Relaxed structures: BeTe

Shear strain was applied to BeTe between [110] and [001]. The strain is the decrease of the right angle between them, in hundredths of a radian. Only the atoms relaxed in the strained cells.

BeTe (F-43m), +1.12% shear strain between [110] and [001], relaxed in r2SCAN (VASP):
{"group": "Cm", "cell": {"a": 6.899, "b": 4.004, "c": 4.004, "beta": 124.84}, "sites": [["Be", "2a", 0, 0, 0.9991], ["Te", "2a", 0.25, 0.5, 0.2509]]}

BeTe (F-43m), +1.12% shear strain between [110] and [001], relaxed in PBEsol (VASP):
{"group": "Cm", "cell": {"a": 6.837, "b": 3.968, "c": 3.968, "beta": 124.84}, "sites": [["Be", "2a", 0, 0, 0.999], ["Te", "2a", 0.25, 0.5, 0.251]]}

BeTe (F-43m), +1.12% shear strain between [110] and [001], relaxed in SCAN (GPAW):
{"group": "Cm", "cell": {"a": 6.867, "b": 3.986, "c": 3.986, "beta": 124.84}, "sites": [["Be", "2a", 0, 0, 0.9991], ["Te", "2a", 0.25, 0.5, 0.2509]]}

BeTe (F-43m), +2.25% shear strain between [110] and [001], relaxed in r2SCAN (VASP):
{"group": "Cm", "cell": {"a": 6.862, "b": 4.004, "c": 4.004, "beta": 124.4}, "sites": [["Be", "2a", 0.0001, 0, 0.9983], ["Te", "2a", 0.2499, 0.5, 0.2517]]}

BeTe (F-43m), +2.25% shear strain between [110] and [001], relaxed in SCAN (GPAW):
{"group": "Cm", "cell": {"a": 6.83, "b": 3.986, "c": 3.986, "beta": 124.4}, "sites": [["Be", "2a", 0.0001, 0, 0.9982], ["Te", "2a", 0.2499, 0.5, 0.2518]]}

BeTe (F-43m), +3.38% shear strain between [110] and [001], relaxed in r2SCAN (VASP):
{"group": "Cm", "cell": {"a": 6.825, "b": 4.004, "c": 4.005, "beta": 123.97}, "sites": [["Be", "2a", 0.0001, 0, 0.9975], ["Te", "2a", 0.2499, 0.5, 0.2525]]}

BeTe (F-43m), +3.38% shear strain between [110] and [001], relaxed in PBEsol (VASP):
{"group": "Cm", "cell": {"a": 6.764, "b": 3.968, "c": 3.969, "beta": 123.97}, "sites": [["Be", "2a", 0.0001, 0, 0.997], ["Te", "2a", 0.2499, 0.5, 0.253]]}

BeTe (F-43m), +3.38% shear strain between [110] and [001], relaxed in SCAN (GPAW):
{"group": "Cm", "cell": {"a": 6.794, "b": 3.986, "c": 3.986, "beta": 123.97}, "sites": [["Be", "2a", 0.0001, 0, 0.9973], ["Te", "2a", 0.2499, 0.5, 0.2527]]}
